Orthorhombic MgCd2Al from first principles

This crystal was derived from Mg3Ga (Cmcm) by replacing 66.7% of the Mg by Cd in an ordered pattern, then replacing Ga by Al.

We optimised the atoms and lattice with plane-wave PBEsol in VASP, keeping the symmetry. For comparison we relaxed it with the machine-learned potential PET-OMAD-S.

Computing times, on virtual CPUs of a shared AMD EPYC server
Method | k-points | One run
PBEsol (VASP) | 12×12×4 | 2.7 min on 2 CPUs
r2SCAN (VASP) | 12×12×4 | 5.2 min on 4 CPUs
PET-OMAD-S | n/a | under 1 s on 1 CPU
One run is the wall time to compute the 8-atom cell from scratch, at fixed geometry with those k-points, plus any analysis of its bands, orbitals and charges, which differs between methods.

The density of states is a broadened average over interpolated bands, and can be 20% or more from the value at the Fermi level itself. A review of the runs doubts the density of states from PBEsol (VASP) and r2SCAN (VASP), as the k-mesh, or the interpolation on it, may be too coarse.

The crystal is orthorhombic (Cmcm). Its primitive cell in JSON:
{"lattice_angstrom": [[1.5353, -5.7324, 0.0], [1.5353, 5.7324, 0.0], [0.0, 0.0, 9.0977]], "species": ["Mg", "Mg", "Cd", "Cd", "Cd", "Cd", "Al", "Al"], "fractional": [[0.9693, 0.0307, 0.25], [0.0307, 0.9693, 0.75], [0.6269, 0.3731, 0.0231], [0.3731, 0.6269, 0.9769], [0.3731, 0.6269, 0.5231], [0.6269, 0.3731, 0.4769], [0.242, 0.758, 0.25], [0.758, 0.242, 0.75]]}

Method | Formation energy (eV/atom) | Volume per atom (Å³) | Bulk modulus (GPa) | Density of states within 0.4 eV of E_F (states/eV per atom)
PBEsol | 0.009 | 20.02 | n/a | 0.34
PET-OMAD-S | −0.005 | 20.01 | 55 | n/a

It has no band gap in PBEsol.

At 0 K, PET-OMAD-S finds it unstable, with imaginary vibration in a supercell of 64 atoms (down to 31i cm⁻¹).